Relaxed structures: TiWO5

In TiWO5, every Ti atom was replaced by V or Hf. Each began in the structure of TiWO5, and the atoms and the lattice relaxed within its symmetry.

TiWO5 (I4mm), unstable to distortion according to a learned potential, relaxed in PBEsol:
{"group": "I4mm", "cell": {"a": 5.121, "c": 9.226}, "sites": [["O", "2a", 0, 0, 0.0024], ["O", "8c", 0.2477, 0.2477, 0.25], ["Ti", "2a", 0, 0, 0.8001], ["W", "2a", 0, 0, 0.1977]]}

HfWO5 (I4mm), held on the lattice of TiWO5, relaxed in PBEsol:
{"group": "I4mm", "cell": {"a": 5.121, "c": 9.226}, "sites": [["Hf", "2a", 0, 0, 0.8004], ["O", "2a", 0, 0, 0.006], ["O", "8c", 0.2409, 0.2409, 0.2492], ["W", "2a", 0, 0, 0.197]]}
